Relaxed structures: GaAlSeS

Biaxial strain was applied to GaAlSeS in the (0001) plane. Positive strain is tensile. The atoms and the rest of the lattice relaxed, so that the only stress is the imposed one.

GaAlSeS (P3m1), relaxed in r2SCAN+D3(BJ) (GPAW):
{"group": "P3m1", "cell": {"a": 3.664, "c": 15.97}, "sites": [["Al", "1a", 0, 0, 0.1613], ["Al", "1a", 0, 0, 0.3225], ["Ga", "1c", "2/3", "1/3", 0.6815], ["Ga", "1c", "2/3", "1/3", 0.8338], ["S", "1a", 0, 0, 0.8991], ["S", "1c", "2/3", "1/3", 0.0992], ["Se", "1a", 0, 0, 0.6062], ["Se", "1c", "2/3", "1/3", 0.3965]]}

GaAlSeS (P3m1), -1.2% biaxial strain in the (0001) plane, relaxed in PBE+D3(BJ) (VASP):
{"group": "P3m1", "cell": {"a": 3.614, "c": 15.937}, "sites": [["Al", "1a", 0, 0, 0.1617], ["Al", "1a", 0, 0, 0.3228], ["Ga", "1c", "2/3", "1/3", 0.6808], ["Ga", "1c", "2/3", "1/3", 0.834], ["S", "1a", 0, 0, 0.9017], ["S", "1c", "2/3", "1/3", 0.0969], ["Se", "1a", 0, 0, 0.6022], ["Se", "1c", "2/3", "1/3", 0.3999]]}

GaAlSeS (P3m1), -1.2% biaxial strain in the (0001) plane, relaxed in r2SCAN+D3(BJ) (GPAW):
{"group": "P3m1", "cell": {"a": 3.621, "c": 16.071}, "sites": [["Al", "1a", 0, 0, 0.1618], ["Al", "1a", 0, 0, 0.3222], ["Ga", "1c", "2/3", "1/3", 0.6819], ["Ga", "1c", "2/3", "1/3", 0.8331], ["S", "1a", 0, 0, 0.8994], ["S", "1c", "2/3", "1/3", 0.0988], ["Se", "1a", 0, 0, 0.6058], ["Se", "1c", "2/3", "1/3", 0.397]]}

GaAlSeS (P3m1), +1.2% biaxial strain in the (0001) plane, relaxed in PBE+D3(BJ) (VASP):
{"group": "P3m1", "cell": {"a": 3.702, "c": 15.737}, "sites": [["Al", "1a", 0, 0, 0.1604], ["Al", "1a", 0, 0, 0.3234], ["Ga", "1c", "2/3", "1/3", 0.6799], ["Ga", "1c", "2/3", "1/3", 0.8354], ["S", "1a", 0, 0, 0.9013], ["S", "1c", "2/3", "1/3", 0.0977], ["Se", "1a", 0, 0, 0.603], ["Se", "1c", "2/3", "1/3", 0.3989]]}

GaAlSeS (P3m1), +1.2% biaxial strain in the (0001) plane, relaxed in r2SCAN+D3(BJ) (GPAW):
{"group": "P3m1", "cell": {"a": 3.709, "c": 15.86}, "sites": [["Al", "1a", 0, 0, 0.1605], ["Al", "1a", 0, 0, 0.3227], ["Ga", "1c", "2/3", "1/3", 0.6812], ["Ga", "1c", "2/3", "1/3", 0.8346], ["S", "1a", 0, 0, 0.899], ["S", "1c", "2/3", "1/3", 0.0994], ["Se", "1a", 0, 0, 0.6067], ["Se", "1c", "2/3", "1/3", 0.3959]]}

GaAlSeS (P3m1), +2.4% biaxial strain in the (0001) plane, relaxed in PBE+D3(BJ) (VASP):
{"group": "P3m1", "cell": {"a": 3.746, "c": 15.627}, "sites": [["Al", "1a", 0, 0, 0.1598], ["Al", "1a", 0, 0, 0.3238], ["Ga", "1c", "2/3", "1/3", 0.6794], ["Ga", "1c", "2/3", "1/3", 0.8361], ["S", "1a", 0, 0, 0.9011], ["S", "1c", "2/3", "1/3", 0.0981], ["Se", "1a", 0, 0, 0.6033], ["Se", "1c", "2/3", "1/3", 0.3985]]}

GaAlSeS (P3m1), +2.4% biaxial strain in the (0001) plane, relaxed in r2SCAN+D3(BJ) (GPAW):
{"group": "P3m1", "cell": {"a": 3.753, "c": 15.747}, "sites": [["Al", "1a", 0, 0, 0.1598], ["Al", "1a", 0, 0, 0.323], ["Ga", "1c", "2/3", "1/3", 0.6808], ["Ga", "1c", "2/3", "1/3", 0.8354], ["S", "1a", 0, 0, 0.8988], ["S", "1c", "2/3", "1/3", 0.0998], ["Se", "1a", 0, 0, 0.6071], ["Se", "1c", "2/3", "1/3", 0.3954]]}

GaAlSeS (P3m1), +2.4% biaxial strain in the (0001) plane, other dimensions held, relaxed in PBE+D3(BJ) (VASP):
{"group": "P3m1", "cell": {"a": 3.746, "c": 15.843}, "sites": [["Al", "1a", 0, 0, 0.1608], ["Al", "1a", 0, 0, 0.3229], ["Ga", "1c", "2/3", "1/3", 0.6803], ["Ga", "1c", "2/3", "1/3", 0.8351], ["S", "1a", 0, 0, 0.8995], ["S", "1c", "2/3", "1/3", 0.0996], ["Se", "1a", 0, 0, 0.605], ["Se", "1c", "2/3", "1/3", 0.3968]]}

GaAlSeS (P3m1), +2.4% biaxial strain in the (0001) plane, other dimensions held, relaxed in r2SCAN+D3(BJ) (GPAW):
{"group": "P3m1", "cell": {"a": 3.753, "c": 15.97}, "sites": [["Al", "1a", 0, 0, 0.1608], ["Al", "1a", 0, 0, 0.3221], ["Ga", "1c", "2/3", "1/3", 0.6817], ["Ga", "1c", "2/3", "1/3", 0.8344], ["S", "1a", 0, 0, 0.8972], ["S", "1c", "2/3", "1/3", 0.1013], ["Se", "1a", 0, 0, 0.6089], ["Se", "1c", "2/3", "1/3", 0.3936]]}
